Relaxed structures: HgZnSSe

Hydrostatic pressure was applied to HgZnSSe. The atoms and the lattice relaxed at each pressure.

HgZnSSe (R3m), at 1 GPa, relaxed in PBE (GPAW):
{"group": "R3m", "cell": {"a": 4.076, "c": 20.542}, "sites": [["Hg", "3a", 0, 0, 0.9926], ["S", "3a", 0, 0, 0.8689], ["Se", "3a", 0, 0, 0.3845], ["Zn", "3a", 0, 0, 0.504]]}

HgZnSSe (R3m), at 2 GPa, relaxed in PBE (GPAW):
{"group": "R3m", "cell": {"a": 4.049, "c": 20.467}, "sites": [["Hg", "3a", 0, 0, 0.0077], ["S", "3a", 0, 0, 0.1312], ["Se", "3a", 0, 0, 0.6152], ["Zn", "3a", 0, 0, 0.4959]]}

HgZnSSe (R3m), at 4 GPa, relaxed in PBE (GPAW):
{"group": "R3m", "cell": {"a": 3.998, "c": 20.34}, "sites": [["Hg", "3a", 0, 0, 0.0084], ["S", "3a", 0, 0, 0.1313], ["Se", "3a", 0, 0, 0.6147], ["Zn", "3a", 0, 0, 0.4957]]}
